Relaxed structures: NaAlP2S6

In NaAlP2S6, one S atom in 24 (site 2 of 3) was replaced by As or Br. All runs used one cell of 40 atoms, in which the atoms and the lattice relaxed.

NaAlP2S6 (Fdd2), relaxed in HSE06:
{"group": "Fdd2", "cell": {"a": 8.327, "b": 11.042, "c": 20.834}, "sites": [["Al", "8a", 0, 0, 0.6648], ["Na", "8a", 0, 0, 0.0022], ["P", "16b", 0.1083, 0.059, 0.8256], ["S", "16b", 0.0009, 0.2204, 0.6524], ["S", "16b", 0.0348, 0.2606, 0.9914], ["S", "16b", 0.0359, 0.2329, 0.8335]]}

As substituting for S (site 2 of 3) in NaAlP2S6 (Fdd2), 1 in 24, spin-polarized, relaxed in HSE06:
40
Lattice="8.2908 0.0261 -0.0186 0.0344 11.0983 -0.0387 -0.0404 -5.586 10.4869" pbc="T T T"
Na 0.004 0.009 0.04
Na 4.09 5.796 0.008
P 7.148 7.706 1.526
P 3.008 2.108 1.622
P 1.188 3.401 1.563
P 5.368 9.045 1.554
S 1.798 5.324 1.722
S 6.517 5.794 1.679
S 5.952 -0.144 1.796
S 2.385 0.183 1.766
S 8.26 3.139 3.132
S 0.05 7.967 3.149
S 4.184 8.681 3.147
S 4.098 2.437 3.302
Al 8.288 5.56 3.393
Al 4.131 0.014 3.493
S 6.489 5.441 4.997
S 1.782 5.625 5.018
S 2.327 -0.135 5.075
S 5.925 0.12 5.086
Na 6.222 -2.758 5.251
Na 2.014 2.737 5.282
P 3.233 -0.709 6.807
P 5.014 0.632 6.836
P 7.368 4.887 6.752
P 0.895 6.145 6.776
S 3.83 -2.627 6.879
S 7.945 2.957 6.929
S 0.267 -3.029 7
S 4.384 2.545 7.006
S 2.06 -0.406 8.428
S 6.198 0.336 8.446
S 6.191 5.213 8.361
S 2.073 5.796 8.372
Al 2.036 -2.843 8.681
Al 6.199 2.781 8.656
As 4.064 -2.996 10.179
S 0.248 -2.715 10.302
S 7.996 2.664 10.258
S 4.426 2.984 10.27

As substituting for S (site 2 of 3) in NaAlP2S6 (Fdd2), 1 in 24, spin-polarized, relaxed in PBEsol:
40
Lattice="8.1611 0.0257 -0.0217 0.0337 10.9907 -0.0332 -0.0438 -5.5268 10.4129" pbc="T T T"
Na 8.157 0.044 0.002
Na 4.034 5.708 -0.003
P 7.053 7.633 1.518
P 5.261 8.96 1.545
P 2.987 2.088 1.595
P 1.155 3.371 1.551
S 1.781 5.3 1.716
S 6.405 5.714 1.667
S 5.864 -0.114 1.776
S 2.33 0.161 1.751
S 8.1 3.086 3.127
S 0.081 7.913 3.153
S 4.086 8.579 3.152
S 4.061 2.442 3.292
Al 8.161 5.507 3.379
Al 4.07 0.019 3.473
S 6.344 5.388 4.945
S 2.245 -0.132 5.018
S 5.88 0.129 5.032
S 1.803 5.578 4.974
Na 6.126 -2.728 5.196
Na 1.977 2.717 5.231
P 7.232 4.842 6.708
P 0.9 6.09 6.737
S 3.772 -2.628 6.83
P 3.163 -0.704 6.755
P 4.953 0.63 6.787
S 7.826 2.907 6.887
S 0.247 -2.972 6.953
S 4.299 2.547 6.957
S 6.055 5.191 8.324
S 2.072 5.726 8.348
S 1.995 -0.373 8.386
S 6.128 0.311 8.409
Al 1.998 -2.802 8.636
Al 6.094 2.758 8.61
As 4.049 -3.002 10.079
S 0.188 -2.667 10.212
S 7.91 2.644 10.171
S 4.302 2.96 10.185

As substituting for S (site 2 of 3) in NaAlP2S6 (Fdd2), 1 in 24, spin-polarized, relaxed in r2SCAN:
40
Lattice="8.1649 0.0224 -0.0232 0.029 11.0783 -0.0408 -0.0432 -5.5778 10.4996" pbc="T T T"
Na -0.001 0.013 0.023
Na 4.03 5.761 -0.015
P 7.053 7.686 1.524
P 5.267 9.021 1.549
P 2.974 2.1 1.617
P 1.152 3.396 1.563
S 1.786 5.316 1.725
S 6.403 5.775 1.674
S 5.877 -0.149 1.79
S 2.328 0.177 1.759
S 8.108 3.117 3.137
S 0.069 7.962 3.161
S 4.092 8.649 3.151
S 4.054 2.44 3.304
Al 8.161 5.545 3.404
Al 4.067 0.01 3.499
S 6.35 5.426 5.001
S 1.791 5.615 5.028
S 2.249 -0.137 5.07
S 5.87 0.117 5.086
Na 6.128 -2.757 5.239
Na 1.978 2.731 5.271
P 3.161 -0.709 6.806
P 4.949 0.628 6.836
P 7.237 4.873 6.758
P 0.894 6.134 6.788
S 3.777 -2.624 6.883
S 7.836 2.945 6.935
S 0.244 -3.022 7.009
S 4.3 2.541 7.005
S 1.996 -0.386 8.432
S 6.069 5.211 8.375
S 2.061 5.779 8.394
S 6.121 0.318 8.455
Al 1.999 -2.824 8.703
Al 6.099 2.771 8.672
As 4.034 -2.997 10.194
S 0.197 -2.703 10.313
S 7.907 2.653 10.268
S 4.314 2.967 10.278
